Computed properties of InGa6P4Sb3 (Cm)

This crystal was derived from InGa6As4Sb3 (Cm; itself made from GaAs by substitution) by replacing As by P.

Method
We optimised the atoms and lattice with plane-wave r2SCAN in VASP, keeping the symmetry. We then ran the hybrid HSE06 (VASP) on the result. For comparison we relaxed it with PBEsol (VASP) and the machine-learned potential PET-OMat-S.

Computing times, on virtual CPUs of a shared Intel Xeon server
Method | k-points | One run
r2SCAN (VASP) | 8×8×3 | 5.9 min on 16 CPUs
PBEsol (VASP) | 8×8×3 | 3.1 min on 12 CPUs
HSE06 (VASP) | 5×5×2 | 2.2 h on 16 CPUs
PET-OMat-S | n/a | under 1 s on 1 CPU
One run is the wall time to compute the 14-atom cell from scratch, at fixed geometry with those k-points, plus any analysis of its bands, orbitals and charges, which differs between methods.

Spin-orbit coupling is left out of the properties listed below, though the crystal holds Sb. The formation energy's elemental references include orthorhombic P.

Structure
The crystal is monoclinic (Cm). Its primitive cell in extended XYZ format, in Å:
14
Lattice="6.8319 -2.0459 0.0183 6.8319 2.0459 0.0183 -1.2093 0 12.1946" pbc="T T T"
Ga 12.275 0 12.016
Ga 3.938 0 1.894
Ga 7.336 0 3.421
Ga 11.374 0 5.259
Ga 1.125 0 6.976
Ga 5.121 0 8.61
P 5.048 0 4.012
P 12.469 0 7.402
P 6.022 0 10.824
P 11.271 0 0.705
In 8.588 0 10.81
Sb 8.743 0 5.616
Sb 2.548 0 9.149
Sb 1.269 0 2

In has 2 P at 2.56 to 2.57 and 2 Sb at 2.74 Å.

Properties
Property | Method and value
Band gap (eV) | r2SCAN gives 0.37, HSE06 gives 0.74, PBEsol gives 0.00
Formation energy (eV/atom) | r2SCAN gives −0.312, PBEsol gives −0.201, PET-OMat-S gives −0.221
Volume per atom (Å³) | r2SCAN gives 24.36, PBEsol gives 24.09, PET-OMat-S gives 25.19
Bulk modulus (GPa) | PET-OMat-S gives 55
Harmonic-mean hole mass (m_e) | r2SCAN gives 0.13

In r2SCAN the valence edge is mainly Sb p; the conduction edge is mainly Ga s and P s.

Stability
At 0 K, PET-OMat-S finds no imaginary vibration in a supercell of 56 atoms.